Relaxed structures: Sn2Ge7Si3

In Sn2Ge7Si3, every Sn atom was replaced by C or Pb. Each began in the structure of Sn2Ge7Si3, and the atoms and the lattice relaxed within its symmetry.

Sn2Ge7Si3 (P3m1), relaxed in vdW-DF3-opt2 (Quantum ESPRESSO):
{"group": "P3m1", "cell": {"a": 4.075, "c": 20.272}, "sites": [["Ge", "1b", "1/3", "2/3", 0.1788], ["Ge", "1b", "1/3", "2/3", 0.5134], ["Ge", "1b", "1/3", "2/3", 0.8586], ["Ge", "1b", "1/3", "2/3", 0.9811], ["Ge", "1c", "2/3", "1/3", 0.0214], ["Ge", "1c", "2/3", "1/3", 0.6968], ["Ge", "1c", "2/3", "1/3", 0.8185], ["Si", "1c", "2/3", "1/3", 0.1415], ["Si", "1c", "2/3", "1/3", 0.3589], ["Si", "1c", "2/3", "1/3", 0.4759], ["Sn", "1b", "1/3", "2/3", 0.3103], ["Sn", "1b", "1/3", "2/3", 0.6448]]}

Sn2Ge7Si3 (P3m1), relaxed in LDA (GPAW):
{"group": "P3m1", "cell": {"a": 4.02, "c": 19.967}, "sites": [["Ge", "1b", "1/3", "2/3", 0.1791], ["Ge", "1b", "1/3", "2/3", 0.5136], ["Ge", "1b", "1/3", "2/3", 0.8585], ["Ge", "1b", "1/3", "2/3", 0.9812], ["Ge", "1c", "2/3", "1/3", 0.0214], ["Ge", "1c", "2/3", "1/3", 0.6963], ["Ge", "1c", "2/3", "1/3", 0.8183], ["Si", "1c", "2/3", "1/3", 0.1419], ["Si", "1c", "2/3", "1/3", 0.3587], ["Si", "1c", "2/3", "1/3", 0.476], ["Sn", "1b", "1/3", "2/3", 0.3103], ["Sn", "1b", "1/3", "2/3", 0.6445]]}

Sn2Ge7Si3 (P3m1), relaxed in r2SCAN+rVV10 (VASP):
{"group": "P3m1", "cell": {"a": 4.052, "c": 20.136}, "sites": [["Ge", "1b", "1/3", "2/3", 0.1789], ["Ge", "1b", "1/3", "2/3", 0.5139], ["Ge", "1b", "1/3", "2/3", 0.8582], ["Ge", "1b", "1/3", "2/3", 0.9808], ["Ge", "1c", "2/3", "1/3", 0.0212], ["Ge", "1c", "2/3", "1/3", 0.6964], ["Ge", "1c", "2/3", "1/3", 0.8182], ["Si", "1c", "2/3", "1/3", 0.1415], ["Si", "1c", "2/3", "1/3", 0.3591], ["Si", "1c", "2/3", "1/3", 0.476], ["Sn", "1b", "1/3", "2/3", 0.3104], ["Sn", "1b", "1/3", "2/3", 0.6453]]}

Sn2Ge7Si3 (P3m1), relaxed in HSE06 (our DFT code):
{"group": "P3m1", "cell": {"a": 4.063, "c": 20.154}, "sites": [["Ge", "1b", "1/3", "2/3", 0.1792], ["Ge", "1b", "1/3", "2/3", 0.5137], ["Ge", "1b", "1/3", "2/3", 0.8581], ["Ge", "1b", "1/3", "2/3", 0.981], ["Ge", "1c", "2/3", "1/3", 0.0214], ["Ge", "1c", "2/3", "1/3", 0.6959], ["Ge", "1c", "2/3", "1/3", 0.818], ["Si", "1c", "2/3", "1/3", 0.1418], ["Si", "1c", "2/3", "1/3", 0.3587], ["Si", "1c", "2/3", "1/3", 0.4759], ["Sn", "1b", "1/3", "2/3", 0.3109], ["Sn", "1b", "1/3", "2/3", 0.6452]]}

Sn2Ge7Si3 (P3m1), relaxed in HISS (our DFT code):
{"group": "P3m1", "cell": {"a": 4.035, "c": 20.042}, "sites": [["Ge", "1b", "1/3", "2/3", 0.1794], ["Ge", "1b", "1/3", "2/3", 0.5142], ["Ge", "1b", "1/3", "2/3", 0.8579], ["Ge", "1b", "1/3", "2/3", 0.9806], ["Ge", "1c", "2/3", "1/3", 0.0213], ["Ge", "1c", "2/3", "1/3", 0.6958], ["Ge", "1c", "2/3", "1/3", 0.8177], ["Si", "1c", "2/3", "1/3", 0.1417], ["Si", "1c", "2/3", "1/3", 0.3588], ["Si", "1c", "2/3", "1/3", 0.4763], ["Sn", "1b", "1/3", "2/3", 0.3109], ["Sn", "1b", "1/3", "2/3", 0.6455]]}

Sn2Ge7Si3 (P3m1), relaxed in optB88-vdW (CP2K):
{"group": "P3m1", "cell": {"a": 4.122, "c": 20.475}, "sites": [["Ge", "1b", "1/3", "2/3", 0.1796], ["Ge", "1b", "1/3", "2/3", 0.5126], ["Ge", "1b", "1/3", "2/3", 0.8585], ["Ge", "1b", "1/3", "2/3", 0.9816], ["Ge", "1c", "2/3", "1/3", 0.0223], ["Ge", "1c", "2/3", "1/3", 0.6955], ["Ge", "1c", "2/3", "1/3", 0.8179], ["Si", "1c", "2/3", "1/3", 0.1422], ["Si", "1c", "2/3", "1/3", 0.3589], ["Si", "1c", "2/3", "1/3", 0.4748], ["Sn", "1b", "1/3", "2/3", 0.3117], ["Sn", "1b", "1/3", "2/3", 0.6444]]}

C2Ge7Si3 (P3m1), relaxed in PBEsol (our DFT code):
{"group": "P3m1", "cell": {"a": 3.678, "c": 18.607}, "sites": [["C", "1b", "1/3", "2/3", 0.3208], ["C", "1b", "1/3", "2/3", 0.6336], ["Ge", "1b", "1/3", "2/3", 0.2122], ["Ge", "1b", "1/3", "2/3", 0.5253], ["Ge", "1b", "1/3", "2/3", 0.85], ["Ge", "1b", "1/3", "2/3", 0.98], ["Ge", "1c", "2/3", "1/3", 0.0342], ["Ge", "1c", "2/3", "1/3", 0.6636], ["Ge", "1c", "2/3", "1/3", 0.7961], ["Si", "1c", "2/3", "1/3", 0.1617], ["Si", "1c", "2/3", "1/3", 0.3481], ["Si", "1c", "2/3", "1/3", 0.4743]]}

C2Ge7Si3 (P3m1), relaxed in vdW-DF3-opt2 (Quantum ESPRESSO):
{"group": "P3m1", "cell": {"a": 3.702, "c": 18.683}, "sites": [["C", "1b", "1/3", "2/3", 0.3202], ["C", "1b", "1/3", "2/3", 0.6337], ["Ge", "1b", "1/3", "2/3", 0.2112], ["Ge", "1b", "1/3", "2/3", 0.5252], ["Ge", "1b", "1/3", "2/3", 0.8499], ["Ge", "1b", "1/3", "2/3", 0.9801], ["Ge", "1c", "2/3", "1/3", 0.0336], ["Ge", "1c", "2/3", "1/3", 0.6644], ["Ge", "1c", "2/3", "1/3", 0.7968], ["Si", "1c", "2/3", "1/3", 0.1613], ["Si", "1c", "2/3", "1/3", 0.3485], ["Si", "1c", "2/3", "1/3", 0.475]]}

C2Ge7Si3 (P3m1), relaxed in LDA (GPAW):
{"group": "P3m1", "cell": {"a": 3.655, "c": 18.507}, "sites": [["C", "1b", "1/3", "2/3", 0.3209], ["C", "1b", "1/3", "2/3", 0.6341], ["Ge", "1b", "1/3", "2/3", 0.2122], ["Ge", "1b", "1/3", "2/3", 0.5257], ["Ge", "1b", "1/3", "2/3", 0.8498], ["Ge", "1b", "1/3", "2/3", 0.9797], ["Ge", "1c", "2/3", "1/3", 0.0338], ["Ge", "1c", "2/3", "1/3", 0.6639], ["Ge", "1c", "2/3", "1/3", 0.796], ["Si", "1c", "2/3", "1/3", 0.1615], ["Si", "1c", "2/3", "1/3", 0.3481], ["Si", "1c", "2/3", "1/3", 0.4743]]}

C2Ge7Si3 (P3m1), relaxed in HSE06 (our DFT code):
{"group": "P3m1", "cell": {"a": 3.692, "c": 18.59}, "sites": [["C", "1b", "1/3", "2/3", 0.32], ["C", "1b", "1/3", "2/3", 0.6336], ["Ge", "1b", "1/3", "2/3", 0.2112], ["Ge", "1b", "1/3", "2/3", 0.5249], ["Ge", "1b", "1/3", "2/3", 0.8497], ["Ge", "1b", "1/3", "2/3", 0.9803], ["Ge", "1c", "2/3", "1/3", 0.0333], ["Ge", "1c", "2/3", "1/3", 0.6646], ["Ge", "1c", "2/3", "1/3", 0.7971], ["Si", "1c", "2/3", "1/3", 0.1614], ["Si", "1c", "2/3", "1/3", 0.3487], ["Si", "1c", "2/3", "1/3", 0.4752]]}

C2Ge7Si3 (P3m1), relaxed in HISS (our DFT code):
{"group": "P3m1", "cell": {"a": 3.668, "c": 18.473}, "sites": [["C", "1b", "1/3", "2/3", 0.3194], ["C", "1b", "1/3", "2/3", 0.634], ["Ge", "1b", "1/3", "2/3", 0.2105], ["Ge", "1b", "1/3", "2/3", 0.5253], ["Ge", "1b", "1/3", "2/3", 0.8497], ["Ge", "1b", "1/3", "2/3", 0.9802], ["Ge", "1c", "2/3", "1/3", 0.0324], ["Ge", "1c", "2/3", "1/3", 0.6658], ["Ge", "1c", "2/3", "1/3", 0.7978], ["Si", "1c", "2/3", "1/3", 0.1607], ["Si", "1c", "2/3", "1/3", 0.3487], ["Si", "1c", "2/3", "1/3", 0.4755]]}

Pb2Ge7Si3 (P3m1), relaxed in PBEsol (our DFT code):
{"group": "P3m1", "cell": {"a": 4.078, "c": 20.479}, "sites": [["Ge", "1b", "1/3", "2/3", 0.1749], ["Ge", "1b", "1/3", "2/3", 0.5106], ["Ge", "1b", "1/3", "2/3", 0.861], ["Ge", "1b", "1/3", "2/3", 0.9818], ["Ge", "1c", "2/3", "1/3", 0.0209], ["Ge", "1c", "2/3", "1/3", 0.7019], ["Ge", "1c", "2/3", "1/3", 0.8219], ["Pb", "1b", "1/3", "2/3", 0.308], ["Pb", "1b", "1/3", "2/3", 0.6436], ["Si", "1c", "2/3", "1/3", 0.1393], ["Si", "1c", "2/3", "1/3", 0.3609], ["Si", "1c", "2/3", "1/3", 0.4753]]}

Pb2Ge7Si3 (P3m1), relaxed in vdW-DF3-opt2 (Quantum ESPRESSO):
{"group": "P3m1", "cell": {"a": 4.102, "c": 20.651}, "sites": [["Ge", "1b", "1/3", "2/3", 0.1746], ["Ge", "1b", "1/3", "2/3", 0.5107], ["Ge", "1b", "1/3", "2/3", 0.8611], ["Ge", "1b", "1/3", "2/3", 0.9816], ["Ge", "1c", "2/3", "1/3", 0.0207], ["Ge", "1c", "2/3", "1/3", 0.7025], ["Ge", "1c", "2/3", "1/3", 0.8221], ["Pb", "1b", "1/3", "2/3", 0.3076], ["Pb", "1b", "1/3", "2/3", 0.6439], ["Si", "1c", "2/3", "1/3", 0.1388], ["Si", "1c", "2/3", "1/3", 0.3611], ["Si", "1c", "2/3", "1/3", 0.4753]]}

Pb2Ge7Si3 (P3m1), relaxed in LDA (GPAW):
{"group": "P3m1", "cell": {"a": 4.045, "c": 20.28}, "sites": [["Ge", "1b", "1/3", "2/3", 0.1752], ["Ge", "1b", "1/3", "2/3", 0.5113], ["Ge", "1b", "1/3", "2/3", 0.8607], ["Ge", "1b", "1/3", "2/3", 0.9817], ["Ge", "1c", "2/3", "1/3", 0.0207], ["Ge", "1c", "2/3", "1/3", 0.7014], ["Ge", "1c", "2/3", "1/3", 0.8216], ["Pb", "1b", "1/3", "2/3", 0.3078], ["Pb", "1b", "1/3", "2/3", 0.6439], ["Si", "1c", "2/3", "1/3", 0.1395], ["Si", "1c", "2/3", "1/3", 0.3606], ["Si", "1c", "2/3", "1/3", 0.4756]]}

Pb2Ge7Si3 (P3m1), relaxed in r2SCAN+rVV10 (VASP):
{"group": "P3m1", "cell": {"a": 4.078, "c": 20.522}, "sites": [["Ge", "1b", "1/3", "2/3", 0.1746], ["Ge", "1b", "1/3", "2/3", 0.5111], ["Ge", "1b", "1/3", "2/3", 0.8609], ["Ge", "1b", "1/3", "2/3", 0.9813], ["Ge", "1c", "2/3", "1/3", 0.0205], ["Ge", "1c", "2/3", "1/3", 0.7024], ["Ge", "1c", "2/3", "1/3", 0.8218], ["Pb", "1b", "1/3", "2/3", 0.3077], ["Pb", "1b", "1/3", "2/3", 0.6441], ["Si", "1c", "2/3", "1/3", 0.1388], ["Si", "1c", "2/3", "1/3", 0.3615], ["Si", "1c", "2/3", "1/3", 0.4753]]}

Pb2Ge7Si3 (P3m1), relaxed in HSE06 (our DFT code):
{"group": "P3m1", "cell": {"a": 4.096, "c": 20.416}, "sites": [["Ge", "1b", "1/3", "2/3", 0.1761], ["Ge", "1b", "1/3", "2/3", 0.5117], ["Ge", "1b", "1/3", "2/3", 0.8599], ["Ge", "1b", "1/3", "2/3", 0.9814], ["Ge", "1c", "2/3", "1/3", 0.0208], ["Ge", "1c", "2/3", "1/3", 0.7002], ["Ge", "1c", "2/3", "1/3", 0.8208], ["Pb", "1b", "1/3", "2/3", 0.3092], ["Pb", "1b", "1/3", "2/3", 0.6448], ["Si", "1c", "2/3", "1/3", 0.1399], ["Si", "1c", "2/3", "1/3", 0.3599], ["Si", "1c", "2/3", "1/3", 0.4753]]}

Pb2Ge7Si3 (P3m1), relaxed in HISS (our DFT code):
{"group": "P3m1", "cell": {"a": 4.069, "c": 20.247}, "sites": [["Ge", "1b", "1/3", "2/3", 0.1763], ["Ge", "1b", "1/3", "2/3", 0.5124], ["Ge", "1b", "1/3", "2/3", 0.8595], ["Ge", "1b", "1/3", "2/3", 0.9811], ["Ge", "1c", "2/3", "1/3", 0.0205], ["Ge", "1c", "2/3", "1/3", 0.6997], ["Ge", "1c", "2/3", "1/3", 0.8204], ["Pb", "1b", "1/3", "2/3", 0.3093], ["Pb", "1b", "1/3", "2/3", 0.6454], ["Si", "1c", "2/3", "1/3", 0.1399], ["Si", "1c", "2/3", "1/3", 0.3597], ["Si", "1c", "2/3", "1/3", 0.4758]]}

Pb2Ge7Si3 (P3m1), relaxed in optB88-vdW (CP2K):
{"group": "P3m1", "cell": {"a": 4.16, "c": 20.873}, "sites": [["Ge", "1b", "1/3", "2/3", 0.1751], ["Ge", "1b", "1/3", "2/3", 0.5097], ["Ge", "1b", "1/3", "2/3", 0.8611], ["Ge", "1b", "1/3", "2/3", 0.982], ["Ge", "1c", "2/3", "1/3", 0.0215], ["Ge", "1c", "2/3", "1/3", 0.7016], ["Ge", "1c", "2/3", "1/3", 0.8218], ["Pb", "1b", "1/3", "2/3", 0.309], ["Pb", "1b", "1/3", "2/3", 0.6436], ["Si", "1c", "2/3", "1/3", 0.1394], ["Si", "1c", "2/3", "1/3", 0.361], ["Si", "1c", "2/3", "1/3", 0.474]]}
